Relaxed structures: In7P2As5

The amount of Ge in In7P2As5 was varied, by putting it in place of one As atom (site 2 of 5) in cells of 42 and 14 atoms. In each cell the atoms and the lattice relaxed.

Ge substituting for As (site 2 of 5) in In7P2As5 (R3m), 6.67% Ge, relaxed in r2SCAN:
42
Lattice="0 -7.4043 -0.0012 -6.4102 -3.7021 -0.0006 0 2.4642 -24.5106" pbc="T T T"
As -4.273 -4.94 -24.463
As 0 -4.94 -24.462
As -2.137 -1.238 -24.461
In -4.273 -4.946 -21.825
In -0.006 -4.936 -21.824
In -2.131 -1.234 -21.824
P -4.273 -7.412 -21.017
P -6.406 -3.703 -21.017
P -2.141 -3.703 -21.017
In -4.273 -7.409 -18.459
In -6.409 -3.705 -18.458
In -2.138 -3.705 -18.458
As -2.137 -6.173 -17.551
As 0 -2.471 -17.551
As -4.273 -2.471 -17.546
In -2.136 -6.173 -14.911
In -4.273 -2.469 -14.907
In -0.001 -2.471 -14.911
As -4.273 -4.938 -14.009
As -0.001 -4.938 -14.003
As -2.136 -1.235 -14.003
In -4.273 -4.938 -11.368
In 0 -4.937 -11.359
In -2.136 -1.235 -11.359
As -4.273 -7.403 -10.461
As -6.408 -3.704 -10.46
As -2.139 -3.704 -10.46
In -4.273 -7.396 -7.811
In -6.402 -3.708 -7.81
In -2.145 -3.708 -7.81
P -2.126 -6.178 -7.013
P -4.273 -2.457 -7.012
P -0.011 -2.476 -7.013
In -6.375 -6.153 -4.444
In -2.172 -6.153 -4.444
In -4.273 -2.509 -4.442
Ge -4.273 -4.937 -3.49
As -0.001 -4.937 -3.529
As -2.136 -1.235 -3.528
In -4.273 -4.936 -0.897
In 0 -4.936 -0.878
In -2.137 -1.234 -0.877

Ge substituting for As (site 2 of 5) in In7P2As5 (R3m), 6.67% Ge, relaxed in PBEsol:
42
Lattice="0 -7.3817 -0.0013 -6.3896 -3.6909 -0.0007 0 2.4561 -24.3959" pbc="T T T"
As -4.26 -4.925 -24.351
As 0.001 -4.926 -24.35
As -2.13 -1.235 -24.349
In -4.26 -4.932 -21.72
In -0.006 -4.922 -21.72
In -2.124 -1.231 -21.719
P -4.26 -7.39 -20.924
P -6.385 -3.692 -20.924
P -2.134 -3.692 -20.924
In -4.26 -7.387 -18.376
In -6.388 -3.694 -18.375
In -2.131 -3.694 -18.375
As -2.13 -6.155 -17.473
As -4.26 -2.464 -17.468
As 0 -2.464 -17.472
In -2.129 -6.154 -14.841
In -4.26 -2.461 -14.837
In -0.001 -2.464 -14.84
As -4.26 -4.924 -13.944
As -0.001 -4.923 -13.938
As -2.129 -1.232 -13.937
In -4.26 -4.923 -11.311
In 0 -4.922 -11.302
In -2.129 -1.231 -11.302
As -4.26 -7.38 -10.409
As -6.387 -3.693 -10.408
As -2.132 -3.693 -10.408
In -4.26 -7.373 -7.767
In -6.381 -3.697 -7.766
In -2.139 -3.697 -7.766
P -2.119 -6.159 -6.981
P -0.011 -2.468 -6.98
P -4.26 -2.449 -6.979
In -6.356 -6.136 -4.422
In -2.163 -6.136 -4.422
In -4.26 -2.499 -4.419
Ge -4.26 -4.922 -3.478
As -0.001 -4.922 -3.517
As -2.129 -1.231 -3.517
In -4.26 -4.921 -0.889
In 0 -4.922 -0.877
In -2.13 -1.231 -0.877

Ge substituting for As (site 2 of 5) in In7P2As5 (R3m), 20% Ge, spin-polarized, relaxed in r2SCAN:
14
Lattice="2.13 3.6893 0 2.13 -3.6893 0 -2.13 -1.2298 -24.7506" pbc="T T T"
As 2.13 -1.23 -24.634
In 2.13 -1.23 -21.999
P 0 0 -21.182
In 0 0 -18.627
As 0 -2.46 -17.705
In 0 -2.46 -15.068
As 2.13 -1.23 -14.15
In 2.13 -1.23 -11.51
As 0 0 -10.596
In 0 0 -7.95
P 2.13 1.23 -7.132
In 2.13 1.23 -4.576
Ge 2.13 -1.23 -3.476
In 2.13 -1.23 -0.837

Ge substituting for As (site 2 of 5) in In7P2As5 (R3m), 20% Ge, spin-polarized, relaxed in PBEsol:
14
Lattice="2.1201 3.6721 0 2.1201 -3.6721 0 -2.1201 -1.224 -24.668" pbc="T T T"
As 2.12 -1.224 -24.553
In 2.12 -1.224 -21.93
P 0 0 -21.115
In 0 0 -18.574
As 0 -2.448 -17.646
In 0 -2.448 -15.02
As 2.12 -1.224 -14.099
In 2.12 -1.224 -11.467
As 0 0 -10.553
In 0 0 -7.912
P 2.12 1.224 -7.105
In 2.12 1.224 -4.557
Ge 2.12 -1.224 -3.47
In 2.12 -1.224 -0.844
